Relaxed structures: FeSnPb

In FeSnPb, every Sn atom was replaced by Si, Ge, Zr or In. Each began in the structure of FeSnPb, and the atoms and the lattice relaxed within its symmetry.

FePbGe (Ima2), held on the lattice of FeSnPb, spin-polarized, relaxed in PBEsol (VASP):
{"group": "Ima2", "cell": {"a": 5.351, "b": 6.628, "c": 6.618}, "sites": [["Fe", "4a", 0, 0, 0.2324], ["Ge", "4b", 0.25, 0.6652, 0.4241], ["Pb", "4b", 0.25, 0.153, 0.5935]]}
